Relaxed structures: LaGaO3

In LaGaO3, every Ga atom was replaced by Ti, Co or Ni. Each began in the structure of LaGaO3, and the atoms and the lattice relaxed within its symmetry.

LaGaO3 (Imma), relaxed in HSEsol:
{"group": "Imma", "cell": {"a": 5.429, "b": 7.681, "c": 5.49}, "sites": [["Ga", "4a", 0, 0, 0], ["La", "4e", 0, 0.25, 0.494], ["O", "4e", 0, 0.25, 0.9267], ["O", "8g", 0.25, 0.0399, 0.25]]}

LaTiO3 (Imma), relaxed in PBEsol:
{"group": "Imma", "cell": {"a": 5.529, "b": 7.774, "c": 5.574}, "sites": [["La", "4e", 0, 0.25, 0.5065], ["O", "4e", 0, 0.25, 0.0705], ["O", "8g", 0.25, 0.0379, 0.75], ["Ti", "4a", 0, 0, 0]]}

LaTiO3 (Imma), relaxed in r2SCAN:
{"group": "Imma", "cell": {"a": 5.567, "b": 7.835, "c": 5.611}, "sites": [["La", "4e", 0, 0.25, 0.5061], ["O", "4e", 0, 0.25, 0.0703], ["O", "8g", 0.25, 0.0375, 0.75], ["Ti", "4a", 0, 0, 0]]}

LaTiO3 (Imma), relaxed in HSEsol:
{"group": "Imma", "cell": {"a": 5.498, "b": 7.73, "c": 5.552}, "sites": [["La", "4e", 0, 0.25, 0.5058], ["O", "4e", 0, 0.25, 0.0675], ["O", "8g", 0.25, 0.0359, 0.75], ["Ti", "4a", 0, 0, 0]]}

LaTiO3 (Imma), relaxed in HSE06:
{"group": "Imma", "cell": {"a": 5.547, "b": 7.796, "c": 5.593}, "sites": [["La", "4e", 0, 0.25, 0.4929], ["O", "4e", 0, 0.25, 0.929], ["O", "8g", 0.25, 0.0381, 0.25], ["Ti", "4a", 0, 0, 0]]}

LaCoO3 (Imma), spin-polarized, relaxed in HSE06 (doubtful):
{"group": "Imma", "cell": {"a": 5.339, "b": 7.561, "c": 5.414}, "sites": [["Co", "4a", 0, 0, 0], ["La", "4e", 0, 0.25, 0.5033], ["O", "4e", 0, 0.25, 0.0606], ["O", "8g", 0.25, 0.0332, 0.75]]}

LaNiO3 (Imma), relaxed in PBEsol:
{"group": "Imma", "cell": {"a": 5.341, "b": 7.508, "c": 5.45}, "sites": [["La", "4e", 0, 0.25, 0.5016], ["Ni", "4a", 0, 0, 0], ["O", "4e", 0, 0.25, 0.0587], ["O", "8g", 0.25, 0.0304, 0.75]]}

LaNiO3 (Imma), relaxed in HSEsol:
{"group": "Imma", "cell": {"a": 5.327, "b": 7.434, "c": 5.395}, "sites": [["La", "4e", 0, 0.25, 0.5001], ["Ni", "4a", 0, 0, 0], ["O", "4e", 0, 0.25, 0.9518], ["O", "8g", 0.25, 0.0233, 0.25]]}

LaNiO3 (Imma), relaxed in HSE06:
{"group": "Imma", "cell": {"a": 5.382, "b": 7.487, "c": 5.461}, "sites": [["La", "4e", 0, 0.25, 0.4994], ["Ni", "4a", 0, 0, 0], ["O", "4e", 0, 0.25, 0.9448], ["O", "8g", 0.25, 0.027, 0.25]]}

LaTiO3 (Imma), held on the lattice of LaGaO3, relaxed in PBEsol:
{"group": "Imma", "cell": {"a": 5.466, "b": 7.734, "c": 5.531}, "sites": [["La", "4e", 0, 0.25, 0.4946], ["O", "4e", 0, 0.25, 0.9316], ["O", "8g", 0.25, 0.0365, 0.25], ["Ti", "4a", 0, 0, 0]]}

LaTiO3 (Imma), held on the lattice of LaGaO3, relaxed in r2SCAN:
{"group": "Imma", "cell": {"a": 5.487, "b": 7.759, "c": 5.539}, "sites": [["La", "4e", 0, 0.25, 0.4952], ["O", "4e", 0, 0.25, 0.9331], ["O", "8g", 0.25, 0.0354, 0.25], ["Ti", "4a", 0, 0, 0]]}

LaTiO3 (Imma), held on the lattice of LaGaO3, relaxed in HSEsol:
{"group": "Imma", "cell": {"a": 5.429, "b": 7.682, "c": 5.489}, "sites": [["La", "4e", 0, 0.25, 0.4955], ["O", "4e", 0, 0.25, 0.936], ["O", "8g", 0.25, 0.0338, 0.25], ["Ti", "4a", 0, 0, 0]]}

LaTiO3 (Imma), held on the lattice of LaGaO3, relaxed in HSE06:
{"group": "Imma", "cell": {"a": 5.477, "b": 7.758, "c": 5.53}, "sites": [["La", "4e", 0, 0.25, 0.4943], ["O", "4e", 0, 0.25, 0.9323], ["O", "8g", 0.25, 0.0361, 0.25], ["Ti", "4a", 0, 0, 0]]}
